Relaxed structures: InAlO3

In InAlO3, one Al atom in 8 (site 2 of 2) was replaced by Si, Zn or Sn. All runs used one cell of 40 atoms, in which the atoms and the lattice relaxed.

InAlO3 (R3), relaxed in PBEsol (Quantum ESPRESSO):
{"group": "R3", "cell": {"a": 5.09, "c": 14.943}, "sites": [["Al", "3a", 0, 0, 0.0069], ["Al", "3a", 0, 0, 0.6884], ["In", "3a", 0, 0, 0.294], ["In", "3a", 0, 0, 0.4946], ["O", "9b", 0.003, 0.3413, 0.7382], ["O", "9b", 0.011, 0.6117, 0.2672]]}

InAlO3 (R3), relaxed in BEEF-vdW (VASP):
{"group": "R3", "cell": {"a": 5.159, "c": 15.163}, "sites": [["Al", "3a", 0, 0, 0.3112], ["Al", "3a", 0, 0, 0.9928], ["In", "3a", 0, 0, 0.5058], ["In", "3a", 0, 0, 0.7073], ["O", "9b", 0.0073, 0.3387, 0.5955], ["O", "9b", 0.0668, 0.7226, 0.0654]]}

Si substituting for Al (site 2 of 2) in InAlO3 (R3), 1 in 8, relaxed in PBEsol (Quantum ESPRESSO):
{"group": "R3", "cell": {"a": 10.175, "c": 15.001}, "sites": [["Al", "3a", 0, 0, 0.9909], ["Al", "9b", 0.0003, 0.4988, 0.992], ["Al", "9b", 0.0006, 0.5016, 0.3114], ["In", "3a", 0, 0, 0.5096], ["In", "3a", 0, 0, 0.7147], ["In", "9b", 0.0041, 0.5012, 0.7098], ["In", "9b", 0.1678, 0.3364, 0.8393], ["O", "9b", 0.0012, 0.3312, 0.2617], ["O", "9b", 0.0022, 0.6986, 0.7319], ["O", "9b", 0.0034, 0.8453, 0.2623], ["O", "9b", 0.0046, 0.8366, 0.9279], ["O", "9b", 0.0055, 0.2026, 0.7321], ["O", "9b", 0.0244, 0.153, 0.3959], ["O", "9b", 0.1665, 0.6723, 0.2605], ["O", "9b", 0.1722, 0.0377, 0.065], ["Si", "3a", 0, 0, 0.3155]]}

Si substituting for Al (site 2 of 2) in InAlO3 (R3), 1 in 8, relaxed in BEEF-vdW (VASP):
{"group": "R3", "cell": {"a": 10.314, "c": 15.198}, "sites": [["Al", "3a", 0, 0, 0.9904], ["Al", "9b", 0.0007, 0.5019, 0.3104], ["Al", "9b", 0.1655, 0.3335, 0.3246], ["In", "3a", 0, 0, 0.5112], ["In", "3a", 0, 0, 0.7209], ["In", "9b", 0.0038, 0.5011, 0.7123], ["In", "9b", 0.1678, 0.3369, 0.84], ["O", "9b", 0, 0.3365, 0.9283], ["O", "9b", 0.0021, 0.699, 0.731], ["O", "9b", 0.0028, 0.8367, 0.9277], ["O", "9b", 0.005, 0.8472, 0.2625], ["O", "9b", 0.0054, 0.2032, 0.7312], ["O", "9b", 0.0248, 0.1532, 0.3954], ["O", "9b", 0.1636, 0.6722, 0.2599], ["O", "9b", 0.1721, 0.038, 0.0641], ["Si", "3a", 0, 0, 0.315]]}

Si substituting for Al (site 2 of 2) in InAlO3 (R3), 1 in 8, relaxed in r2SCAN (VASP):
{"group": "R3", "cell": {"a": 10.177, "c": 15.005}, "sites": [["Al", "3a", 0, 0, 0.9908], ["Al", "9b", 0.0001, 0.4987, 0.9918], ["Al", "9b", 0.0005, 0.5016, 0.3111], ["In", "3a", 0, 0, 0.5099], ["In", "3a", 0, 0, 0.7173], ["In", "9b", 0.0042, 0.5011, 0.7114], ["In", "9b", 0.1679, 0.3363, 0.8394], ["O", "9b", 0.0013, 0.3365, 0.9285], ["O", "9b", 0.0019, 0.6993, 0.7313], ["O", "9b", 0.0037, 0.8365, 0.928], ["O", "9b", 0.0038, 0.8458, 0.2625], ["O", "9b", 0.0054, 0.2035, 0.7315], ["O", "9b", 0.0251, 0.1533, 0.3953], ["O", "9b", 0.1654, 0.6722, 0.2605], ["O", "9b", 0.172, 0.0386, 0.0644], ["Si", "3a", 0, 0, 0.3151]]}

Zn substituting for Al (site 2 of 2) in InAlO3 (R3), 1 in 8, spin-polarized, relaxed in PBEsol (Quantum ESPRESSO):
{"group": "R3", "cell": {"a": 10.224, "c": 14.931}, "sites": [["Al", "3a", 0, 0, 0.995], ["Al", "9b", 0.1663, 0.3343, 0.6449], ["Al", "9b", 0.1673, 0.8314, 0.3267], ["In", "3a", 0, 0, 0.502], ["In", "3a", 0, 0, 0.7024], ["In", "9b", 0.0052, 0.5014, 0.505], ["In", "9b", 0.1662, 0.8312, 0.0392], ["O", "9b", 0.0006, 0.8383, 0.9291], ["O", "9b", 0.0013, 0.8169, 0.2615], ["O", "9b", 0.0014, 0.3302, 0.2622], ["O", "9b", 0.0048, 0.1978, 0.7324], ["O", "9b", 0.008, 0.7021, 0.7328], ["O", "9b", 0.0317, 0.1709, 0.4036], ["O", "9b", 0.1654, 0.1634, 0.595], ["O", "9b", 0.1726, 0.031, 0.0672], ["Zn", "3a", 0, 0, 0.3019]]}

Zn substituting for Al (site 2 of 2) in InAlO3 (R3), 1 in 8, spin-polarized, relaxed in BEEF-vdW (VASP):
{"group": "R3", "cell": {"a": 10.376, "c": 15.147}, "sites": [["Al", "3a", 0, 0, 0.9951], ["Al", "9b", 0.1663, 0.3346, 0.6447], ["Al", "9b", 0.1673, 0.8309, 0.3267], ["In", "3a", 0, 0, 0.5015], ["In", "3a", 0, 0, 0.7022], ["In", "9b", 0.007, 0.5024, 0.5055], ["In", "9b", 0.1663, 0.8307, 0.0407], ["O", "9b", 0.0019, 0.3376, 0.9294], ["O", "9b", 0.0028, 0.8159, 0.2616], ["O", "9b", 0.0045, 0.1977, 0.7317], ["O", "9b", 0.0086, 0.703, 0.7321], ["O", "9b", 0.0334, 0.1734, 0.4041], ["O", "9b", 0.162, 0.1604, 0.9296], ["O", "9b", 0.1659, 0.1646, 0.5954], ["O", "9b", 0.1725, 0.0309, 0.0669], ["Zn", "3a", 0, 0, 0.2955]]}

Zn substituting for Al (site 2 of 2) in InAlO3 (R3), 1 in 8, spin-polarized, relaxed in r2SCAN (VASP):
{"group": "R3", "cell": {"a": 10.232, "c": 14.95}, "sites": [["Al", "3a", 0, 0, 0.9951], ["Al", "9b", 0.1663, 0.3343, 0.6449], ["Al", "9b", 0.1674, 0.8312, 0.3267], ["In", "3a", 0, 0, 0.5022], ["In", "3a", 0, 0, 0.703], ["In", "9b", 0.0056, 0.5016, 0.5051], ["In", "9b", 0.166, 0.831, 0.0398], ["O", "9b", 0.0018, 0.3309, 0.2626], ["O", "9b", 0.0025, 0.8172, 0.2615], ["O", "9b", 0.0045, 0.1982, 0.7319], ["O", "9b", 0.0079, 0.7027, 0.7323], ["O", "9b", 0.0326, 0.1713, 0.4031], ["O", "9b", 0.162, 0.1618, 0.9295], ["O", "9b", 0.1657, 0.1641, 0.5953], ["O", "9b", 0.1724, 0.0314, 0.0668], ["Zn", "3a", 0, 0, 0.3012]]}

Sn substituting for Al (site 2 of 2) in InAlO3 (R3), 1 in 8, relaxed in PBEsol (Quantum ESPRESSO):
{"group": "R3", "cell": {"a": 10.307, "c": 14.935}, "sites": [["Al", "3a", 0, 0, 0.997], ["Al", "9b", 0.1665, 0.8328, 0.6459], ["Al", "9b", 0.1686, 0.3401, 0.3254], ["In", "3a", 0, 0, 0.5035], ["In", "3a", 0, 0, 0.7032], ["In", "9b", 0.0074, 0.5053, 0.7149], ["In", "9b", 0.0139, 0.5058, 0.5067], ["O", "9b", 0.001, 0.839, 0.9319], ["O", "9b", 0.0019, 0.3344, 0.9297], ["O", "9b", 0.0036, 0.7014, 0.7318], ["O", "9b", 0.0055, 0.1979, 0.732], ["O", "9b", 0.0103, 0.8192, 0.2531], ["O", "9b", 0.0262, 0.1647, 0.3972], ["O", "9b", 0.1648, 0.1633, 0.5944], ["O", "9b", 0.1742, 0.0374, 0.07], ["Sn", "3a", 0, 0, 0.2968]]}

Sn substituting for Al (site 2 of 2) in InAlO3 (R3), 1 in 8, relaxed in r2SCAN (VASP):
{"group": "R3", "cell": {"a": 10.309, "c": 14.965}, "sites": [["Al", "3a", 0, 0, 0.997], ["Al", "9b", 0.1666, 0.8328, 0.6459], ["Al", "9b", 0.1688, 0.3402, 0.3255], ["In", "3a", 0, 0, 0.5035], ["In", "3a", 0, 0, 0.7037], ["In", "9b", 0.0072, 0.5052, 0.7161], ["In", "9b", 0.0144, 0.506, 0.5067], ["O", "9b", 0.001, 0.3342, 0.9298], ["O", "9b", 0.0036, 0.7021, 0.7311], ["O", "9b", 0.0052, 0.1982, 0.7314], ["O", "9b", 0.0104, 0.8195, 0.2535], ["O", "9b", 0.0272, 0.1651, 0.3965], ["O", "9b", 0.1612, 0.1612, 0.9321], ["O", "9b", 0.1652, 0.164, 0.5946], ["O", "9b", 0.1741, 0.038, 0.0696], ["Sn", "3a", 0, 0, 0.2968]]}
